Monoclinic CdGeZn2Sn2O8 from first principles

This crystal was modelled from CdZnSiO4 (Imma; itself made from ZnAl2O4 by substitution) by replacing Si by Sn, then replacing 50% of the Cd by Ge in an ordered pattern.

PBEsol: plane-wave DFT (VASP), gave the structure
HSE06@PBE: hybrid DFT (GPAW), at the PBEsol geometry
SevenNet-0: machine-learned potential, relaxed for itself
r2SCAN: meta-GGA DFT (VASP), at the PBEsol geometry

Computing times, on virtual CPUs of a shared server
Method | k-points | One run
PBEsol (VASP) | 6×6×6 | not given
r2SCAN (VASP) | 6×6×6 | not given
HSE06@PBE (GPAW) | 3×3×3 | 9.9 min on 4 CPUs
SevenNet-0 | n/a | under 1 s on 1 CPU
One run is the wall time to compute the 14-atom cell from scratch, at fixed geometry with those k-points, plus any analysis of its bands, orbitals and charges, which differs between methods.

The crystal is monoclinic (C2/m). Its primitive cell in POSCAR format:
CdGeZn2Sn2O8
1.0
-3.1025 4.5571 3.2124
3.0519 4.5223 -3.2124
-3.0519 -4.5223 -3.2124
O Sn Zn Ge Cd
8 2 2 1 1
Direct
0.2641 0.7466 0.5175
0.2782 0.7723 0.004
0.2759 0.2554 0.0205
0.2782 0.2743 0.5059
0.7241 0.7446 0.9795
0.7218 0.7257 0.4941
0.7359 0.2534 0.4825
0.7218 0.2277 0.996
0.5 0 0
0.5 0.5 0.5
0.8564 0.6062 0.2502
0.1436 0.3938 0.7498
0.5 0 0.5
0 0 0

Zn has 4 O at 1.99 to 2.09 Å; Cd has 6 O at 2.26 to 2.32 Å; Sn has 6 O at 2.06 to 2.15 Å.

Band gap (eV): PBEsol gives 0.07, HSE06@PBE gives 0.83, r2SCAN gives 0.28
Formation energy (eV/atom): PBEsol gives −1.395, SevenNet-0 gives −1.345
Volume per atom (Å³): PBEsol gives 12.82, SevenNet-0 gives 13.39
Bulk modulus (GPa): SevenNet-0 gives 118

At 0 K, SevenNet-0 finds it unstable, with imaginary vibration at the zone centre (down to 137i cm⁻¹).